Mo3TaSe6Te2 (P2/m)

Mo3TaSe6Te2 was derived from Hf3ZrSe6Te2 (P2/m; itself made from HfSe2 by substitution) by replacing Zr by Ta, then replacing Hf by Mo.

How was it computed?
The geometry is from r2SCAN+rVV10 (our DFT code, 500 eV cutoff) under symmetry constraints. Single-point runs followed with the hybrid HSE06 (our DFT code). Values from rVV10 (our DFT code) follow a separate relaxation.

Computing times, on virtual CPUs of a shared AMD EPYC server
Method | k-points | One run
r2SCAN+rVV10 (our DFT code) | 5×9×3 | 75 s on 2 CPUs
rVV10 (our DFT code) | 5×9×3 | 2 min on 1 CPU
r2SCAN (our DFT code) | 5×9×3 | 1.8 min on 1 CPU
MS-B86bl (VASP) | 5×9×3 | not given
HSE06 (our DFT code) | 5×9×3 | 90 s on 8 CPUs
One run is the wall time to compute the 12-atom cell from scratch, at fixed geometry with those k-points, plus any analysis of its bands, orbitals and charges, which differs between methods.

A machine-learned potential finds that this structure, once disturbed, distorts and gains at least 94 meV per atom. HSE06 tends to make a metal's bands too wide and its moments too large, so a GGA is often nearer to measurement. The density of states is a broadened average over interpolated bands, and can be 20% or more from the value at the Fermi level itself.

Where are the atoms?
Monoclinic, P2/m (No. 10), with a = 5.899 Å, b = 3.410 Å, c = 13.335 Å, β = 90.2°
Se 2m (0.335, 0, 0.1220), 2n (0.833, 1/2, 0.1227), 2m (0.337, 0, 0.6226)
Ta 1c (0, 0, 1/2)
Te 2n (0.170, 1/2, 0.3557)
Mo 1a (0, 0, 0), 1e (1/2, 1/2, 0), 1h (1/2, 1/2, 1/2)

What is known of its stability?
At 0 K, r2SCAN+rVV10 finds it unstable, with imaginary vibration at the zone centre (down to 222i cm⁻¹).

What does the calculation predict?
Property | r2SCAN+rVV10 | HSE06 | rVV10
Formation energy (eV/atom) | −0.472 | n/a | −0.337
Volume per atom (Å³) | 22.35 | n/a | 23.03
Bulk modulus (GPa) | n/a | n/a | 42
Density of states within 0.4 eV of E_F (states/eV per atom) | 0.50 | 0.38 | 0.59
Shear modulus (GPa) | n/a | n/a | 24
Highest phonon at Γ (cm⁻¹) | 297 | n/a | 274

It has no band gap in r2SCAN+rVV10, and the states at the Fermi level are mainly Mo d and Se p. It has none in HSE06 either.